Relaxed structures: Ta2VO6

The amount of Te in Ta2VO6 was varied, by putting it in place of one Ta atom in cells of 36 and 18 atoms. In each cell the atoms and the lattice relaxed.

Ta2VO6 (P42/mnm), spin-polarized, not the ground state, relaxed in r2SCAN+D3(BJ)-ATM:
{"group": "P4_2/mnm", "cell": {"a": 4.764, "c": 9.092}, "sites": [["O", "4f", 0.189, 0.811, 0.5], ["O", "8j", 0.2042, 0.7958, 0.1745], ["Ta", "4e", 0, 0, 0.3303], ["V", "2a", 0, 0, 0]]}

Te substituting for Ta in Ta2VO6 (P42/mnm), 12.5% Te, spin-polarized, not the ground state, relaxed in r2SCAN:
36
Lattice="4.7715 4.7715 0 4.7479 -4.7479 0 0.0118 4.7597 -9.2569" pbc="T T T"
V 4.772 4.772 -9.252
O 3.29 3.29 -9.25
O 6.253 6.253 -9.25
O 3.801 0.971 -7.79
O 0.971 3.801 -7.79
Ta 2.386 2.386 -7.712
Ta 7.146 2.398 -7.74
O 5.724 3.819 -7.649
O 3.819 5.724 -7.649
Te 4.76 0.012 -6.267
O 6.242 1.494 -6.266
O 8.049 3.301 -6.266
O 3.342 3.342 -6.249
Ta 4.772 4.772 -6.216
O 6.201 6.201 -6.249
V 2.386 2.386 -4.591
V 7.146 2.398 -4.618
O 5.668 3.875 -4.645
O 3.875 5.668 -4.645
O 5.72 -0.948 -4.4
O 3.8 0.972 -4.4
Ta 4.76 0.012 -3.066
Ta 4.772 4.772 -3.091
O 3.333 -1.415 -2.976
O 1.41 1.41 -2.993
O 6.187 1.439 -2.976
O 3.361 3.361 -2.993
O 8.554 0.989 -1.654
O 5.737 3.806 -1.654
Ta 2.386 2.386 -1.577
Ta 7.146 2.398 -1.575
O 5.726 -0.954 -1.521
O 3.794 0.978 -1.521
V 4.772 4.772 -0.106
O 1.475 1.475 -0.013
O 3.297 3.297 -0.013

Te substituting for Ta in Ta2VO6 (P42/mnm), 12.5% Te, spin-polarized, not the ground state, relaxed in PBEsol:
36
Lattice="4.7663 4.7663 0 4.7448 -4.7448 0 0.0107 4.7555 -9.1182" pbc="T T T"
O 3.307 3.307 -9.115
V 4.766 4.766 -9.105
O 6.226 6.226 -9.115
O 3.793 0.973 -7.726
O 0.973 3.793 -7.726
Ta 2.383 2.383 -7.591
Ta 7.139 2.394 -7.622
O 5.721 3.812 -7.561
O 3.812 5.721 -7.561
Te 4.756 0.011 -6.146
O 6.245 1.5 -6.116
O 3.335 3.335 -6.115
O 8.032 3.287 -6.116
Ta 4.766 4.766 -6.124
O 6.198 6.198 -6.115
O 5.682 3.85 -4.575
O 3.85 5.682 -4.575
V 2.383 2.383 -4.529
V 7.139 2.394 -4.524
O 5.725 -0.959 -4.361
O 3.786 0.98 -4.361
O 3.335 -1.41 -2.97
Ta 4.756 0.011 -2.998
O 1.413 1.413 -2.986
O 6.176 1.432 -2.97
O 3.353 3.353 -2.986
Ta 4.766 4.766 -3.039
O 8.544 0.988 -1.602
Ta 2.383 2.383 -1.569
O 5.733 3.799 -1.602
O 5.717 -0.951 -1.476
O 3.794 0.972 -1.476
Ta 7.139 2.394 -1.546
V 4.766 4.766 -0.116
O 1.456 1.456 -0.009
O 3.31 3.31 -0.009

Te substituting for Ta in Ta2VO6 (P42/mnm), 12.5% Te, spin-polarized, not the ground state, relaxed in r2SCAN+D3(BJ)-ATM:
36
Lattice="4.7622 4.7622 0 4.7394 -4.7394 0 0.0114 4.7508 -9.2434" pbc="T T T"
O 3.286 3.286 -9.237
V 4.762 4.762 -9.238
O 6.239 6.239 -9.237
O 3.794 0.969 -7.78
O 0.969 3.794 -7.78
Ta 2.381 2.381 -7.701
Ta 7.132 2.392 -7.729
O 5.713 3.812 -7.639
O 3.812 5.713 -7.639
Te 4.751 0.011 -6.254
O 6.231 1.491 -6.253
O 8.033 3.294 -6.253
O 3.336 3.336 -6.237
Ta 4.762 4.762 -6.207
O 6.189 6.189 -6.237
V 2.381 2.381 -4.586
V 7.132 2.392 -4.61
O 5.659 3.865 -4.638
O 3.865 5.659 -4.638
O 5.709 -0.947 -4.398
O 3.792 0.97 -4.398
Ta 4.751 0.011 -3.061
Ta 4.762 4.762 -3.087
O 3.327 -1.413 -2.974
O 1.408 1.408 -2.992
O 6.175 1.435 -2.974
O 3.354 3.354 -2.992
O 8.538 0.987 -1.649
Ta 2.381 2.381 -1.575
Ta 7.132 2.392 -1.571
O 5.726 3.798 -1.649
O 5.715 -0.952 -1.519
O 3.787 0.975 -1.519
V 4.762 4.762 -0.105
O 1.47 1.47 -0.013
O 3.292 3.292 -0.013

Te substituting for Ta in Ta2VO6 (P42/mnm), 12.5% Te, spin-polarized, not the ground state, relaxed in HSE06:
36
Lattice="4.7737 4.7737 0 4.7508 -4.7508 0 0.0114 4.7623 -9.2909" pbc="T T T"
O 3.297 3.297 -9.28
O 6.251 6.251 -9.28
O 3.797 0.976 -7.776
Ta 7.149 2.398 -7.778
O 0.976 3.797 -7.776
Ta 2.387 2.387 -7.725
O 5.707 3.84 -7.718
O 3.84 5.707 -7.718
Te 4.762 0.011 -6.314
O 6.237 1.486 -6.345
O 8.061 3.311 -6.345
O 3.356 3.356 -6.314
O 6.192 6.192 -6.314
Ta 4.774 4.774 -6.212
O 5.653 3.895 -4.681
O 3.895 5.653 -4.681
V 2.387 2.387 -4.602
V 7.149 2.398 -4.647
O 5.71 -0.937 -4.389
O 3.814 0.96 -4.389
Ta 4.762 0.011 -3.101
Ta 4.774 4.774 -3.085
O 3.342 -1.409 -2.95
O 1.405 1.405 -2.959
O 6.183 1.432 -2.95
O 3.368 3.368 -2.959
O 8.548 1 -1.696
O 5.751 3.797 -1.696
Ta 2.387 2.387 -1.562
Ta 7.149 2.398 -1.602
O 5.714 -0.941 -1.477
O 3.81 0.964 -1.477
V 4.774 4.774 -0.113
V 4.762 0.011 -0.001
O 1.492 1.492 -0.017
O 3.282 3.282 -0.017

Te substituting for Ta in Ta2VO6 (P42/mnm), 25% Te, spin-polarized, not the ground state, relaxed in r2SCAN:
18
Lattice="4.7461 0.0244 0 0.0244 4.7461 0 0 0 9.4488" pbc="T T T"
O 3.815 0.955 1.486
Ta 2.385 2.385 1.514
O 0.955 3.815 1.486
Te 0 0 3.01
O 1.499 1.499 3.026
O 3.272 3.272 3.026
V 2.385 2.385 4.774
O 3.787 0.984 4.965
O 0.984 3.787 4.965
Ta 0 0 6.28
O 1.425 1.425 6.438
O 3.345 3.345 6.438
Ta 2.385 2.385 7.826
O 3.792 0.979 7.874
O 0.979 3.792 7.874
V 0 0 9.346
O 1.469 1.469 9.443
O 3.302 3.302 9.443

Te substituting for Ta in Ta2VO6 (P42/mnm), 25% Te, spin-polarized, not the ground state, relaxed in PBEsol:
18
Lattice="4.7448 0.0263 0 0.0263 4.7448 0 0 0 9.2955" pbc="T T T"
O 3.813 0.958 1.431
O 0.958 3.813 1.431
Ta 2.386 2.386 1.483
Te 0 0 2.998
O 1.51 1.51 3.037
O 3.261 3.261 3.037
V 2.386 2.386 4.693
O 3.771 1 4.866
O 1 3.771 4.866
Ta 0 0 6.2
O 1.422 1.422 6.294
O 3.349 3.349 6.294
Ta 2.386 2.386 7.69
O 3.788 0.983 7.758
O 0.983 3.788 7.758
V 0 0 9.183
O 1.455 1.455 9.292
O 3.316 3.316 9.292

Te substituting for Ta in Ta2VO6 (P42/mnm), 25% Te, spin-polarized, not the ground state, relaxed in r2SCAN+D3(BJ)-ATM:
18
Lattice="4.7372 0.0239 0 0.0239 4.7372 0 0 0 9.4324" pbc="T T T"
O 3.807 0.954 1.484
Ta 2.381 2.381 1.512
O 0.954 3.807 1.484
Te 0 0 3.009
O 1.496 1.496 3.025
O 3.266 3.266 3.025
V 2.381 2.381 4.764
O 3.779 0.982 4.952
O 0.982 3.779 4.952
Ta 0 0 6.27
O 1.422 1.422 6.424
O 3.339 3.339 6.424
Ta 2.381 2.381 7.814
O 3.785 0.976 7.86
O 0.976 3.785 7.86
V 0 0 9.331
O 1.464 1.464 9.426
O 3.297 3.297 9.426

Te substituting for Ta in Ta2VO6 (P42/mnm), 25% Te, spin-polarized, not the ground state, relaxed in HSE06:
18
Lattice="4.7447 0.02 0 0.02 4.7447 0 0 0 9.4845" pbc="T T T"
O 3.821 0.944 1.485
Ta 2.382 2.382 1.515
O 0.944 3.821 1.485
Te 0 0 3.008
O 1.483 1.483 2.972
O 3.282 3.282 2.972
V 2.382 2.382 4.778
O 3.806 0.958 4.991
O 0.958 3.806 4.991
Ta 0 0 6.286
O 1.416 1.416 6.512
O 3.349 3.349 6.512
Ta 2.382 2.382 7.847
O 3.793 0.971 7.943
O 0.971 3.793 7.943
V 0 0 9.386
O 1.462 1.462 9.48
O 3.303 3.303 9.48

Te substituting for Ta in Ta2VO6 (P42/mnm), 25% Te, spin-polarized, not the ground state, relaxed in HISS:
18
Lattice="4.7237 0.0171 0 0.0171 4.7237 0 0 0 9.517" pbc="T T T"
O 3.808 0.932 1.502
Ta 2.37 2.37 1.512
O 0.932 3.808 1.502
O 1.469 1.469 2.948
O 3.272 3.272 2.948
Te 0 0 2.998
V 2.37 2.37 4.787
O 3.793 0.948 5.024
O 0.948 3.793 5.024
Ta 0 0 6.308
O 1.41 1.41 6.551
O 3.331 3.331 6.551
Ta 2.37 2.37 7.876
O 3.776 0.965 7.977
O 0.965 3.776 7.977
V 0 0 9.417
O 1.456 1.456 9.513
O 3.285 3.285 9.513
